Relaxed structures: MoN

Biaxial strain was applied to MoN in the (10-10) plane. Positive strain is tensile. The atoms and the rest of the lattice relaxed, so that the only stress is the imposed one.

MoN (P63/mmc), relaxed in rMS-RPBEl (VASP):
{"group": "P6_3/mmc", "cell": {"a": 2.849, "c": 11.404}, "sites": [["Mo", "2a", 0, 0, 0], ["Mo", "2b", 0, 0, 0.25], ["N", "4f", "1/3", "2/3", 0.1297]]}

MoN (P63/mmc), relaxed in HISS (our DFT code):
{"group": "P6_3/mmc", "cell": {"a": 2.812, "c": 11.301}, "sites": [["Mo", "2a", 0, 0, 0], ["Mo", "2b", 0, 0, 0.25], ["N", "4f", "1/3", "2/3", 0.1315]]}

MoN (P63/mmc), -2.4% biaxial strain in the (10-10) plane, relaxed in r2SCAN (our DFT code):
{"group": "Cmcm", "cell": {"a": 2.777, "b": 5.017, "c": 11.118}, "sites": [["Mo", "4a", 0, 0, 0], ["Mo", "4c", 0, 0.0028, 0.25], ["N", "8f", 0, 0.3283, 0.6292]]}

MoN (P63/mmc), -2.4% biaxial strain in the (10-10) plane, relaxed in PBEsol (our DFT code):
{"group": "Cmcm", "cell": {"a": 2.763, "b": 4.994, "c": 11.031}, "sites": [["Mo", "4a", 0, 0, 0], ["Mo", "4c", 0, 0.0025, 0.25], ["N", "8f", 0, 0.3282, 0.6286]]}

MoN (P63/mmc), -2.4% biaxial strain in the (10-10) plane, relaxed in rMS-RPBEl (VASP):
{"group": "Cmcm", "cell": {"a": 2.781, "b": 5.023, "c": 11.13}, "sites": [["Mo", "4a", 0, 0, 0], ["Mo", "4c", 0, 0.0025, 0.25], ["N", "8f", 0, 0.3283, 0.629]]}

MoN (P63/mmc), -2.4% biaxial strain in the (10-10) plane, relaxed in HSE06 (our DFT code):
{"group": "Cmcm", "cell": {"a": 2.756, "b": 4.978, "c": 11.041}, "sites": [["Mo", "4a", 0, 0, 0], ["Mo", "4c", 0, 0.0028, 0.25], ["N", "8f", 0, 0.3282, 0.6297]]}

MoN (P63/mmc), -1.2% biaxial strain in the (10-10) plane, relaxed in r2SCAN (our DFT code):
{"group": "Cmcm", "cell": {"a": 2.812, "b": 4.971, "c": 11.255}, "sites": [["Mo", "4a", 0, 0, 0], ["Mo", "4c", 0, 0.0014, 0.25], ["N", "8f", 0, 0.331, 0.6296]]}

MoN (P63/mmc), -1.2% biaxial strain in the (10-10) plane, relaxed in PBEsol (our DFT code):
{"group": "Cmcm", "cell": {"a": 2.797, "b": 4.947, "c": 11.167}, "sites": [["Mo", "4a", 0, 0, 0], ["Mo", "4c", 0, 0.0012, 0.25], ["N", "8f", 0, 0.3309, 0.6289]]}

MoN (P63/mmc), -1.2% biaxial strain in the (10-10) plane, relaxed in rMS-RPBEl (VASP):
{"group": "Cmcm", "cell": {"a": 2.815, "b": 4.977, "c": 11.267}, "sites": [["Mo", "4a", 0, 0, 0], ["Mo", "4c", 0, 0.0012, 0.25], ["N", "8f", 0, 0.331, 0.6293]]}

MoN (P63/mmc), -1.2% biaxial strain in the (10-10) plane, relaxed in HSE06 (our DFT code):
{"group": "Cmcm", "cell": {"a": 2.79, "b": 4.931, "c": 11.176}, "sites": [["Mo", "4a", 0, 0, 0], ["Mo", "4c", 0, 0.0014, 0.25], ["N", "8f", 0, 0.331, 0.6302]]}

MoN (P63/mmc), +1.2% biaxial strain in the (10-10) plane, relaxed in r2SCAN (our DFT code):
{"group": "Cmcm", "cell": {"a": 2.88, "b": 4.891, "c": 11.528}, "sites": [["Mo", "4a", 0, 0, 0], ["Mo", "4c", 0, 0.0014, 0.75], ["N", "8f", 0, 0.3353, 0.6304]]}

MoN (P63/mmc), +1.2% biaxial strain in the (10-10) plane, relaxed in PBEsol (our DFT code):
{"group": "Cmcm", "cell": {"a": 2.865, "b": 4.867, "c": 11.438}, "sites": [["Mo", "4a", 0, 0, 0], ["Mo", "4c", 0, 0.0012, 0.75], ["N", "8f", 0, 0.3354, 0.6294]]}

MoN (P63/mmc), +1.2% biaxial strain in the (10-10) plane, relaxed in rMS-RPBEl (VASP):
{"group": "Cmcm", "cell": {"a": 2.884, "b": 4.898, "c": 11.541}, "sites": [["Mo", "4a", 0, 0, 0], ["Mo", "4c", 0, 0.0011, 0.75], ["N", "8f", 0, 0.3353, 0.63]]}

MoN (P63/mmc), +1.2% biaxial strain in the (10-10) plane, relaxed in HSE06 (our DFT code):
{"group": "Cmcm", "cell": {"a": 2.858, "b": 4.857, "c": 11.448}, "sites": [["Mo", "4a", 0, 0, 0], ["Mo", "4c", 0, 0.0011, 0.75], ["N", "8f", 0, 0.3352, 0.6311]]}

MoN (P63/mmc), +2.4% biaxial strain in the (10-10) plane, relaxed in r2SCAN (our DFT code):
{"group": "Cmcm", "cell": {"a": 2.914, "b": 4.857, "c": 11.665}, "sites": [["Mo", "4a", 0, 0, 0], ["Mo", "4c", 0, 0.0025, 0.75], ["N", "8f", 0, 0.337, 0.6309]]}

MoN (P63/mmc), +2.4% biaxial strain in the (10-10) plane, relaxed in PBEsol (our DFT code):
{"group": "Cmcm", "cell": {"a": 2.899, "b": 4.831, "c": 11.574}, "sites": [["Mo", "4a", 0, 0, 0], ["Mo", "4c", 0, 0.0024, 0.75], ["N", "8f", 0, 0.3372, 0.6297]]}

MoN (P63/mmc), +2.4% biaxial strain in the (10-10) plane, relaxed in rMS-RPBEl (VASP):
{"group": "Cmcm", "cell": {"a": 2.918, "b": 4.864, "c": 11.678}, "sites": [["Mo", "4a", 0, 0, 0], ["Mo", "4c", 0, 0.0022, 0.75], ["N", "8f", 0, 0.3369, 0.6304]]}

MoN (P63/mmc), +2.4% biaxial strain in the (10-10) plane, relaxed in HSE06 (our DFT code):
{"group": "Cmcm", "cell": {"a": 2.892, "b": 4.825, "c": 11.584}, "sites": [["Mo", "4a", 0, 0, 0], ["Mo", "4c", 0, 0.0019, 0.75], ["N", "8f", 0, 0.3367, 0.6316]]}

MoN (P63/mmc), +2.4% biaxial strain in the (10-10) plane, relaxed in HISS (our DFT code):
{"group": "Cmcm", "cell": {"a": 2.879, "b": 4.806, "c": 11.572}, "sites": [["Mo", "4a", 0, 0, 0], ["Mo", "4c", 0, 0.0016, 0.75], ["N", "8f", 0, 0.3367, 0.6327]]}

MoN (P63/mmc), +2.4% biaxial strain in the (10-10) plane, other dimensions held, relaxed in r2SCAN (our DFT code):
{"group": "Cmcm", "cell": {"a": 2.914, "b": 4.929, "c": 11.665}, "sites": [["Mo", "4a", 0, 0, 0], ["Mo", "4c", 0, 0.0016, 0.75], ["N", "8f", 0, 0.3354, 0.631]]}

MoN (P63/mmc), +2.4% biaxial strain in the (10-10) plane, other dimensions held, relaxed in PBEsol (our DFT code):
{"group": "Cmcm", "cell": {"a": 2.899, "b": 4.904, "c": 11.574}, "sites": [["Mo", "4a", 0, 0, 0], ["Mo", "4c", 0, 0.0015, 0.75], ["N", "8f", 0, 0.3355, 0.6298]]}

MoN (P63/mmc), +2.4% biaxial strain in the (10-10) plane, other dimensions held, relaxed in rMS-RPBEl (VASP):
{"group": "Cmcm", "cell": {"a": 2.918, "b": 4.935, "c": 11.678}, "sites": [["Mo", "4a", 0, 0, 0], ["Mo", "4c", 0, 0.0014, 0.75], ["N", "8f", 0, 0.3354, 0.6305]]}

MoN (P63/mmc), +2.4% biaxial strain in the (10-10) plane, other dimensions held, relaxed in HSE06 (our DFT code):
{"group": "Cmcm", "cell": {"a": 2.892, "b": 4.892, "c": 11.584}, "sites": [["Mo", "4a", 0, 0, 0], ["Mo", "4c", 0, 0.0012, 0.75], ["N", "8f", 0, 0.3353, 0.6317]]}
